Monoclinic Ta2VCN2 from first principles

The starting structure is that of TaN (P-62m), with 1/3 of the N replaced by C and 1/3 of the Ta replaced by V in one ordered arrangement.

Method
Structure relaxed by r2SCAN in our DFT code. Relaxed separately: the machine-learned potential MACE-MPA-0.

Computing times, on virtual CPUs of a shared Intel Xeon (Granite Rapids) server
Method | k-points | One run
r2SCAN (our DFT code) | 9×14×9 | 3.6 min on 2 CPUs
r2SCAN (VASP) | 9×14×9 | not given
rSCAN (VASP) | 9×14×9 | not given
MACE-MPA-0 | n/a | under 1 s on 1 CPU
One run is the wall time to compute the 6-atom cell from scratch, at fixed geometry with those k-points, plus any analysis of its bands, orbitals and charges, which differs between methods.

The formation energy's elemental references include diamond-cubic C. The density of states is a broadened average over interpolated bands, and can be 20% or more from the value at the Fermi level itself.

Structure
The crystal is monoclinic, Pm (No. 6), with a = 5.089 Å, b = 2.846 Å, c = 5.169 Å, β = 119.4°. Its sites are C 1a (0.392, 0, 0.989); N 1a (0.603, 0, 0.608), 1a (0.010, 0, 0.399); V 1b (0.335, 1/2, 0.670); Ta 1a (0.991, 0, 0.999), 1b (0.668, 1/2, 0.334).

Properties
Formation energy (eV/atom): r2SCAN gives −0.905, MACE-MPA-0 gives −0.652
Volume per atom (Å³): r2SCAN gives 10.87, MACE-MPA-0 gives 10.89
Bulk modulus (GPa): MACE-MPA-0 gives 215
Density of states at E_F (states/eV per atom): r2SCAN gives 0.27

It has no band gap in r2SCAN, and the states at the Fermi level are mainly Ta d and V d.

Stability
At 0 K, MACE-MPA-0 finds a vibration that is very soft or unstable.